Relaxed structures: HfZr5N6

Biaxial strain was applied to HfZr5N6 in the (001) plane. Positive strain is tensile. Indices refer to the conventional cell of the ordered crystal (P2/m). On the cubic axes of the simpler crystal in which Zr and Hf aren't told apart, (001) is of the type {111}. The atoms and the rest of the lattice relaxed, so that the only stress is the imposed one.

HfZr5N6 (P2/m), -1.2% biaxial strain in the (001) plane, relaxed in PBEsol:
{"group": "P2/m", "cell": {"a": 5.5, "b": 3.173, "c": 7.949, "beta": 90.0}, "sites": [["Hf", "1c", 0, 0, 0.5], ["N", "1a", 0, 0, 0], ["N", "1e", 0.5, 0.5, 0], ["N", "2m", 0.3292, 0, 0.3354], ["N", "2n", 0.1626, 0.5, 0.6628], ["Zr", "1h", 0.5, 0.5, 0.5], ["Zr", "2m", 0.3342, 0, 0.8332], ["Zr", "2n", 0.1674, 0.5, 0.166]]}

HfZr5N6 (P2/m), +1.2% biaxial strain in the (001) plane, relaxed in PBEsol:
{"group": "P2/m", "cell": {"a": 5.633, "b": 3.25, "c": 7.796, "beta": 90.03}, "sites": [["Hf", "1c", 0, 0, 0.5], ["N", "1a", 0, 0, 0], ["N", "1e", 0.5, 0.5, 0], ["N", "2m", 0.3283, 0, 0.6646], ["N", "2n", 0.1618, 0.5, 0.337], ["Zr", "1h", 0.5, 0.5, 0.5], ["Zr", "2m", 0.3347, 0, 0.167], ["Zr", "2n", 0.168, 0.5, 0.8344]]}

HfZr5N6 (P2/m), +2.4% biaxial strain in the (001) plane, relaxed in PBEsol:
{"group": "P2/m", "cell": {"a": 5.7, "b": 3.289, "c": 7.719, "beta": 90.08}, "sites": [["Hf", "1c", 0, 0, 0.5], ["N", "1a", 0, 0, 0], ["N", "1e", 0.5, 0.5, 0], ["N", "2m", 0.3279, 0, 0.6645], ["N", "2n", 0.1613, 0.5, 0.3369], ["Zr", "1h", 0.5, 0.5, 0.5], ["Zr", "2m", 0.335, 0, 0.1671], ["Zr", "2n", 0.1683, 0.5, 0.8348]]}

HfZr5N6 (P2/m), +2.4% biaxial strain in the (001) plane, other dimensions held, relaxed in PBEsol:
{"group": "P2/m", "cell": {"a": 5.7, "b": 3.289, "c": 7.872, "beta": 90.0}, "sites": [["Hf", "1c", 0, 0, 0.5], ["N", "1a", 0, 0, 0], ["N", "1e", 0.5, 0.5, 0], ["N", "2m", 0.3279, 0, 0.6644], ["N", "2n", 0.1614, 0.5, 0.3373], ["Zr", "1h", 0.5, 0.5, 0.5], ["Zr", "2m", 0.3349, 0, 0.1667], ["Zr", "2n", 0.1682, 0.5, 0.8345]]}
